Relaxed structures: RbTaF6

In RbTaF6, every Rb atom was replaced by Na, K, Cs or Tl. Each began in the structure of RbTaF6, and the atoms and the lattice relaxed within its symmetry.

RbTaF6 (R-3m), unstable to distortion according to a learned potential, relaxed in PBEsol (GPAW):
{"group": "R-3m", "cell": {"a": 5.623, "c": 15.82}, "sites": [["F", "18h", 0.0147, 0.5073, 0.096], ["Rb", "3a", 0, 0, 0], ["Ta", "3b", 0, 0, 0.5]]}

RbTaF6 (R-3m), unstable to distortion according to a learned potential, relaxed in r2SCAN (VASP):
{"group": "R-3m", "cell": {"a": 5.569, "c": 15.507}, "sites": [["F", "18h", 0.0115, 0.5057, 0.0948], ["Rb", "3a", 0, 0, 0], ["Ta", "3b", 0, 0, 0.5]]}

NaTaF6 (R-3m), unstable to distortion according to a learned potential, relaxed in PBEsol (GPAW):
{"group": "R-3m", "cell": {"a": 5.457, "c": 15.352}, "sites": [["F", "18h", 0.0065, 0.5032, 0.0934], ["Na", "3a", 0, 0, 0], ["Ta", "3b", 0, 0, 0.5]]}

NaTaF6 (R-3m), unstable to distortion according to a learned potential, relaxed in r2SCAN (VASP):
{"group": "R-3m", "cell": {"a": 5.395, "c": 15.099}, "sites": [["F", "18h", 0.0031, 0.5015, 0.0922], ["Na", "3a", 0, 0, 0], ["Ta", "3b", 0, 0, 0.5]]}

KTaF6 (R-3m), unstable to distortion according to a learned potential, relaxed in HSE06 (VASP):
{"group": "R-3m", "cell": {"a": 5.614, "c": 15.74}, "sites": [["F", "18h", 0.0158, 0.5079, 0.0958], ["K", "3a", 0, 0, 0], ["Ta", "3b", 0, 0, 0.5]]}

KTaF6 (R-3m), unstable to distortion according to a learned potential, relaxed in PBEsol (GPAW):
{"group": "R-3m", "cell": {"a": 5.55, "c": 15.673}, "sites": [["F", "18h", 0.0112, 0.5056, 0.0951], ["K", "3a", 0, 0, 0], ["Ta", "3b", 0, 0, 0.5]]}

KTaF6 (R-3m), unstable to distortion according to a learned potential, relaxed in r2SCAN (VASP):
{"group": "R-3m", "cell": {"a": 5.482, "c": 15.311}, "sites": [["F", "18h", 0.0072, 0.5036, 0.0936], ["K", "3a", 0, 0, 0], ["Ta", "3b", 0, 0, 0.5]]}

CsTaF6 (R-3m), unstable to distortion according to a learned potential, relaxed in PBEsol (GPAW):
{"group": "R-3m", "cell": {"a": 5.767, "c": 16.226}, "sites": [["Cs", "3a", 0, 0, 0], ["F", "18h", 0.022, 0.511, 0.0979], ["Ta", "3b", 0, 0, 0.5]]}

CsTaF6 (R-3m), unstable to distortion according to a learned potential, relaxed in r2SCAN (VASP):
{"group": "R-3m", "cell": {"a": 5.736, "c": 15.929}, "sites": [["Cs", "3a", 0, 0, 0], ["F", "18h", 0.0199, 0.5099, 0.097], ["Ta", "3b", 0, 0, 0.5]]}

TlTaF6 (R-3m), unstable to distortion according to a learned potential, relaxed in PBEsol (GPAW) (doubtful: two programs disagree under PBEsol):
{"group": "R-3m", "cell": {"a": 5.58, "c": 15.715}, "sites": [["F", "18h", 0.0123, 0.5061, 0.0954], ["Ta", "3b", 0, 0, 0.5], ["Tl", "3a", 0, 0, 0]]}

TlTaF6 (R-3m), unstable to distortion according to a learned potential, relaxed in r2SCAN (VASP) (doubtful: two programs disagree under PBEsol):
{"group": "R-3m", "cell": {"a": 5.551, "c": 15.423}, "sites": [["F", "18h", 0.0102, 0.5051, 0.0944], ["Ta", "3b", 0, 0, 0.5], ["Tl", "3a", 0, 0, 0]]}

CsTaF6 (R-3m), held on the lattice of RbTaF6, relaxed in HSE06 (VASP):
{"group": "R-3m", "cell": {"a": 5.708, "c": 16.043}, "sites": [["Cs", "3a", 0, 0, 0], ["F", "18h", 0.02, 0.51, 0.0976], ["Ta", "3b", 0, 0, 0.5]]}

CsTaF6 (R-3m), held on the lattice of RbTaF6, relaxed in PBEsol (GPAW):
{"group": "R-3m", "cell": {"a": 5.623, "c": 15.82}, "sites": [["Cs", "3a", 0, 0, 0], ["F", "18h", 0.0141, 0.507, 0.0964], ["Ta", "3b", 0, 0, 0.5]]}

CsTaF6 (R-3m), held on the lattice of RbTaF6, relaxed in r2SCAN (VASP):
{"group": "R-3m", "cell": {"a": 5.569, "c": 15.512}, "sites": [["Cs", "3a", 0, 0, 0], ["F", "18h", 0.0106, 0.5053, 0.0954], ["Ta", "3b", 0, 0, 0.5]]}
